Relaxed structures: Na6AsPS4Se4

Biaxial strain was applied to Na6AsPS4Se4 in the (001) plane. Positive strain is tensile. Indices refer to the conventional cell of the ordered crystal (P1). The atoms and the rest of the lattice relaxed, so that the only stress is the imposed one.

Na6AsPS4Se4 (P1), -1% biaxial strain in the (001) plane, relaxed in PBEsol (VASP):
16
Lattice="7.0491 -0.0016 0.011 -0.2262 0.0503 7.218 0.0091 -7.0192 -0.013" pbc="T T T"
As 3.58 -0.031 0.01
Na 3.57 -3.548 0.42
S 4.975 -5.879 1.228
Se 2.13 -1.253 1.385
Se 1.253 -4.684 2.339
S 5.625 -2.426 2.393
Na 6.893 -0.029 3.209
Na 3.518 -6.815 3.6
P 6.86 -3.53 3.607
Na 3.447 -3.324 4.01
S 5.744 -4.816 4.766
Se 0.963 -2.147 4.913
Se 2.138 -5.532 5.871
S 4.532 -1.346 5.972
Na 6.816 -6.95 6.808
Na 6.711 -3.459 7.219

Na6AsPS4Se4 (P1), -0.5% biaxial strain in the (001) plane, relaxed in PBEsol (VASP):
16
Lattice="7.0848 -0.0016 -0.0019 -0.2406 0.0421 7.1844 0.0091 -7.0547 -0.0056" pbc="T T T"
As 3.602 -0.038 0.003
Na 3.563 -3.575 0.411
S 4.989 -5.91 1.226
Se 2.146 -1.256 1.378
Se 1.234 -4.701 2.315
S 5.64 -2.437 2.384
Na 6.947 -0.033 3.184
Na 3.566 -6.882 3.584
P 6.885 -3.548 3.582
Na 3.453 -3.362 3.987
S 5.773 -4.84 4.742
Se 0.963 -2.169 4.896
Se 2.149 -5.593 5.824
S 4.55 -1.366 5.945
Na 6.838 -6.963 6.774
Na 6.699 -3.444 7.176

Na6AsPS4Se4 (P1), +0.5% biaxial strain in the (001) plane, relaxed in PBEsol (VASP):
16
Lattice="7.156 -0.0016 -0.0148 -0.2559 0.0473 7.1238 0.0092 -7.1256 -0.0105" pbc="T T T"
As 3.644 -0.044 -0.003
Na 3.568 -3.62 0.392
S 5.029 -5.972 1.203
Se 2.191 -1.263 1.378
Se 1.221 -4.741 2.281
S 5.7 -2.463 2.349
Na 7.032 -0.039 3.148
Na 3.629 -6.933 3.543
P 6.945 -3.586 3.537
Na 3.48 -3.376 3.939
S 5.827 -4.877 4.691
Se 0.96 -2.211 4.862
Se 2.166 -5.674 5.751
S 4.584 -1.366 5.883
Na 6.896 -7.016 6.704
Na 6.714 -3.46 7.099

Na6AsPS4Se4 (P1), +1% biaxial strain in the (001) plane, relaxed in PBEsol (VASP):
16
Lattice="7.1916 -0.0016 -0.0211 -0.2633 0.0479 7.0975 0.0092 -7.161 -0.0109" pbc="T T T"
As 3.664 -0.049 -0.005
Na 3.579 -3.644 0.386
S 5.048 -6.007 1.197
Se 2.212 -1.269 1.377
Se 1.213 -4.765 2.267
S 5.728 -2.48 2.334
Na 7.07 -0.043 3.131
Na 3.655 -6.962 3.528
P 6.975 -3.605 3.517
Na 3.494 -3.386 3.919
S 5.854 -4.894 4.673
Se 0.96 -2.229 4.843
Se 2.175 -5.714 5.722
S 4.601 -1.368 5.854
Na 6.925 -7.041 6.674
Na 6.733 -3.464 7.066

Na6AsPS4Se4 (P1), +1% biaxial strain in the (001) plane, other dimensions held, relaxed in PBEsol (VASP):
16
Lattice="7.1916 -0.0016 -0.0046 -0.2468 0.0419 7.1543 0.0092 -7.161 -0.0049" pbc="T T T"
As 3.663 -0.043 0.002
Na 3.588 -3.642 0.415
S 5.052 -6.011 1.216
Se 2.211 -1.264 1.384
Se 1.224 -4.763 2.3
S 5.734 -2.487 2.375
Na 7.074 -0.046 3.159
Na 3.651 -6.965 3.569
P 6.982 -3.607 3.565
Na 3.503 -3.393 3.976
S 5.865 -4.899 4.722
Se 0.962 -2.228 4.878
Se 2.193 -5.71 5.793
S 4.609 -1.372 5.917
Na 6.939 -7.057 6.736
Na 6.764 -3.483 7.143
